Monoclinic Hf3As4 from first principles

This crystal was built from Hf3N4 (C2/m) by replacing N by As.

Method
The geometry is from r2SCAN (VASP, 520 eV cutoff) under symmetry constraints. Values from PBEsol (GPAW), the machine-learned potential PET-MAD-S 1.6 and SOGGA11 (VASP) follow a separate relaxation.

Computing times, on virtual CPUs of a shared Intel Xeon server
Method | k-points | One run
r2SCAN (VASP) | 11×11×7 | not given
r2SCAN (GPAW) | 11×11×7 | 43 min on 8 CPUs
PBEsol (GPAW) | 11×11×7 | 7.9 min on 8 CPUs
SOGGA11 (VASP) | 11×11×7 | not given
HSE06 (VASP) | 6×6×4 | not given
PET-MAD-S 1.6 | n/a | under 1 s on 1 CPU
One run is the wall time to compute the 7-atom cell from scratch, at fixed geometry with those k-points, plus any analysis of its bands, orbitals and charges, which differs between methods.

SOGGA11 is a GGA of the Minnesota family, which keeps the gradient expansion to second order and was otherwise fitted to molecules. The density of states is a broadened average over interpolated bands, and can be 20% or more from the value at the Fermi level itself.

Structure
The crystal is monoclinic (C2/m). Its primitive cell in fractional coordinates:
a, b, c = 6.626, 6.626, 6.581 Å; α, β, γ = 100.94°, 100.94°, 33.23°
As 0.1261 0.1261 0.3717
As 0.8739 0.8739 0.6283
As 0.3795 0.3795 0.135
As 0.6205 0.6205 0.865
Hf 0 0 0
Hf 0.2487 0.2487 0.7454
Hf 0.7513 0.7513 0.2546

Stability
At 0 K, PET-MAD-S 1.6 finds no imaginary vibration in a supercell of 56 atoms.

Properties
Property | r2SCAN | PBEsol | PET-MAD-S 1.6 | SOGGA11
Formation energy (eV/atom) | −0.999 | −0.830 | −1.028 | −1.064
Volume per atom (Å³) | 22.17 | 21.31 | 21.45 | 22.97
Bulk modulus (GPa) | n/a | n/a | 86 | n/a
Density of states at E_F (states/eV per atom) | 0.17 | 0.23 | n/a | 0.18

It has no band gap in r2SCAN, and the states at the Fermi level are mainly Hf d and As p.